Crystal record: HgZn4Se4Te (R3m)

This crystal was modelled from CdZn4Se4Te (R3m; itself made from CdZn4Se5 by substitution) by replacing Cd by Hg.

The geometry is from r2SCAN (VASP, 450 eV cutoff) under symmetry constraints. Values from PBEsol (VASP) and the machine-learned potential MACE-MPA-0+D3(BJ) follow a separate relaxation.

Computing times, on virtual CPUs of a shared Intel Xeon server
Method | k-points | One run
r2SCAN (VASP) | 7×7×7 | 4 min on 8 CPUs
PBEsol (VASP) | 7×7×7 | 4.3 min on 2 CPUs
rMS-RPBEl (VASP) | 7×7×7 | 7.5 min on 4 CPUs
MACE-MPA-0+D3(BJ) | n/a | under 1 s on 1 CPU
One run is the wall time to compute the 10-atom cell from scratch, at fixed geometry with those k-points, plus any analysis of its bands, orbitals and charges, which differs between methods.

data_HgZn4Se4Te
_symmetry_space_group_name_H-M 'R3m'
_symmetry_Int_Tables_number 160
_cell_length_a 4.116
_cell_length_b 4.116
_cell_length_c 51.249
_cell_angle_alpha 90
_cell_angle_beta 90
_cell_angle_gamma 120
loop_
_atom_site_label
_atom_site_fract_x
_atom_site_fract_y
_atom_site_fract_z
Zn1 0 0 0.405
Zn2 0 0 0.8011
Zn3 0 0 0.197
Zn4 0 0 0.5932
Se1 0 0 0.0568
Se2 0 0 0.4528
Se3 0 0 0.8489
Se4 0 0 0.245
Hg1 0 0 0.0056
Te1 0 0 0.6447

Hg has 1 Se at 2.62 and 3 Te at 2.76 Å.

At 0 K, MACE-MPA-0+D3(BJ) finds a vibration that is very soft or unstable.

Property | Method and value
Formation energy (eV/atom) | r2SCAN gives −0.641, PBEsol gives −0.493, MACE-MPA-0+D3(BJ) gives −0.506
Volume per atom (Å³) | r2SCAN gives 25.06, PBEsol gives 24.64, MACE-MPA-0+D3(BJ) gives 24.94
Bulk modulus (GPa) | MACE-MPA-0+D3(BJ) gives 54

It has no band gap in r2SCAN. mBJ in the program VASP has no result, as it failed a test of convergence.